TaNiCoCu3 (R3m)

This crystal was built from TaPtCu4 (F-43m) by replacing Pt by Ni, then replacing 25% of the Cu by Co in an ordered pattern.

How was it computed?
We optimised the atoms and lattice with plane-wave r2SCAN, keeping the symmetry. For comparison we relaxed it with PBEsol and the machine-learned potential MACE-MPA-0.

Computing times, on virtual CPUs of a shared AMD EPYC server
Method | k-points | One run
r2SCAN | 10×10×10 | 1.7 min on 1 CPU
PBEsol | 10×10×10 | 52 s on 1 CPU
r2SCAN+rVV10 | 10×10×10 | 51 s on 1 CPU
MACE-MPA-0 | n/a | under 1 s on 1 CPU
PBEsol+DMFT (w2dynamics) | 10×10×10 | not given
One run is the wall time to compute the 6-atom cell from scratch, at fixed geometry with those k-points, plus any analysis of its bands, orbitals and charges, which differs between methods. DMFT's k-points and times are for primitive cells, which can have fewer atoms, and one run covers its bands and all the iterations of its loop.

The properties listed below are for a state with no moment on Co or Ni. The density of states is a broadened average over interpolated bands, and can be 20% or more from the value at the Fermi level itself.

Where are the atoms?
The crystal is trigonal (R3m). Its primitive cell in JSON:
{"lattice_angstrom": [[0.0, 3.2802, 3.2802], [3.3347, -0.0545, 3.3347], [3.2802, 3.2802, 0.0]], "species": ["Co", "Cu", "Cu", "Cu", "Ta", "Ni"], "fractional": [[0.3728, 0.8817, 0.3728], [0.3737, 0.3817, 0.871], [0.3737, 0.3817, 0.3737], [0.871, 0.3817, 0.3737], [0.0028, 0.9916, 0.0028], [0.7561, 0.7318, 0.7561]]}

What does the calculation predict?
Property | r2SCAN | PBEsol | MACE-MPA-0
Formation energy (eV/atom) | 0.091 | 0.024 | 0.029
Volume per atom (Å³) | 12.06 | 11.94 | 12.38
Bulk modulus (GPa) | n/a | 216 | 195
Density of states within 0.4 eV of E_F (states/eV per atom) | 0.70 | 0.75 | n/a
Shear modulus (GPa) | n/a | 78 | 79
Debye temperature from elasticity (K) | n/a | 383 | 388

It has no band gap in r2SCAN. Dynamical mean-field theory (PBEsol+DMFT in w2dynamics; U = 7.3 eV and J = 0.88 eV on Co d; U = 8.5 eV and J = 0.93 eV on Ni d) describes the paramagnet at 600 K. Such results depend on U and J. The paramagnet is a Fermi liquid. It has a mass enhancement of 1.3 and no large unscreened d moment.

What is known of its stability?
At 0 K, r2SCAN finds no imaginary vibration at the zone centre. In r2SCAN it is unstable against its elements.